Relaxed structures: Na3Pb2

Shear strain was applied to Na3Pb2 between [001] and [010]. The strain is the decrease of the right angle between them, in hundredths of a radian. Indices refer to the conventional cell of the ordered crystal (C2/m). Only the atoms relaxed in the strained cells.

Na3Pb2 (C2/m), relaxed in LDA (GPAW):
{"group": "C2/m", "cell": {"a": 15.187, "b": 5.292, "c": 3.542, "beta": 90.17}, "sites": [["Na", "2a", 0, 0, 0], ["Na", "4i", 0.1377, 0.5, 0.9983], ["Pb", "4i", 0.1841, 0, 0.4996]]}

Na3Pb2 (C2/m), +1.5% shear strain between [001] and [010], relaxed in LDA (GPAW):
{"group": "P-1", "cell": {"a": 3.543, "b": 5.29, "c": 8.04, "alpha": 70.79, "beta": 89.85, "gamma": 89.14}, "sites": [["Na", "1a", 0, 0, 0], ["Na", "2i", 0.0014, 0.6376, 0.7247], ["Pb", "2i", 0.4996, 0.8159, 0.3683]]}

Na3Pb2 (C2/m), +3% shear strain between [001] and [010], relaxed in LDA (GPAW):
{"group": "P-1", "cell": {"a": 3.543, "b": 5.291, "c": 8.04, "alpha": 70.79, "beta": 89.56, "gamma": 88.28}, "sites": [["Na", "1a", 0, 0, 0], ["Na", "2i", 0.0014, 0.6375, 0.725], ["Pb", "2i", 0.4996, 0.8158, 0.3685]]}

Na3Pb2 (C2/m), +4.5% shear strain between [001] and [010], relaxed in LDA (GPAW):
{"group": "P-1", "cell": {"a": 3.544, "b": 5.291, "c": 8.04, "alpha": 70.79, "beta": 89.28, "gamma": 87.42}, "sites": [["Na", "1a", 0, 0, 0], ["Na", "2i", 0.0015, 0.6373, 0.7255], ["Pb", "2i", 0.4996, 0.8156, 0.3687]]}
